Computed properties of Ta3CrAl2C2 (P3m1)

The starting structure is a calculated one from the Open Quantum Materials Database.

r2SCAN: meta-GGA DFT (our DFT code), gave the structure
HSE06: hybrid DFT (our DFT code), relaxed for itself
PBEsol: plane-wave DFT (our DFT code), relaxed for itself
SevenNet-l3i5: machine-learned potential, relaxed for itself

Computing times, on virtual CPUs of a shared AMD EPYC server
Method | k-points | One run
r2SCAN (our DFT code) | 15×15×3 | 75 s on 1 CPU
r2SCAN (VASP) | 15×15×3 | not given
PBEsol (our DFT code) | 15×15×3 | 38 s on 1 CPU
r2SCAN (our DFT code, second run) | 15×15×3 | 47 s on 1 CPU
HSE06 (our DFT code) | 12×12×3 | 47 s on 6 CPUs
HISS (our DFT code) | 12×12×3 | 54 s on 6 CPUs
SevenNet-l3i5 | n/a | under 1 s on 1 CPU
PBEsol+DMFT (w2dynamics) | 16×16×4 | not given
One run is the wall time to compute the 8-atom cell from scratch, at fixed geometry with those k-points, plus any analysis of its bands, orbitals and charges, which differs between methods. DMFT's k-points and times are for primitive cells, which can have fewer atoms, and one run covers its bands and all the iterations of its loop.

The properties listed below are for a state with no moment on Cr. The formation energy's elemental references include diamond-cubic C. HSE06 tends to make a metal's bands too wide and its moments too large, so a GGA is often nearer to measurement. The density of states is a broadened average over interpolated bands, and can be 20% or more from the value at the Fermi level itself.

The crystal is trigonal, P3m1 (No. 156), with a = 3.036 Å, c = 13.520 Å. Its sites are C 1c (2/3, 1/3, 0.4258), 1c (2/3, 1/3, 0.9045); Al 1a (0, 0, 0.6867), 1b (1/3, 2/3, 0.1661); Cr 1b (1/3, 2/3, 0.8347); Ta 1a (0, 0, 0), 1a (0, 0, 0.3315), 1b (1/3, 2/3, 0.5199).

Property | Method and value
Formation energy (eV/atom) | r2SCAN gives −0.452, HSE06 gives −0.376, PBEsol gives −0.463, SevenNet-l3i5 gives −0.441
Volume per atom (Å³) | r2SCAN gives 13.49, HSE06 gives 13.40, PBEsol gives 13.35, SevenNet-l3i5 gives 13.78
Bulk modulus (GPa) | HSE06 gives 206, PBEsol gives 200, SevenNet-l3i5 gives 183
Density of states at E_F (states/eV per atom) | r2SCAN gives 0.36, HSE06 gives 0.28, PBEsol gives 0.40
Shear modulus (GPa) | HSE06 gives 130, PBEsol gives 128, SevenNet-l3i5 gives 71
Debye temperature from elasticity (K) | HSE06 gives 490, PBEsol gives 487, SevenNet-l3i5 gives 370

It has no band gap in r2SCAN, and the states at the Fermi level are mainly Ta d and Cr d. It has none in HSE06 or HISS either. Dynamical mean-field theory (PBEsol+DMFT in w2dynamics; U = 4.5 eV and J = 0.7 eV on Cr d) describes the paramagnet at 600 K. Such results depend on U and J. The paramagnet is a Fermi liquid. It has a mass enhancement of 1.2 and no large unscreened d moment.

At 0 K, PBEsol finds no imaginary vibration at the zone centre.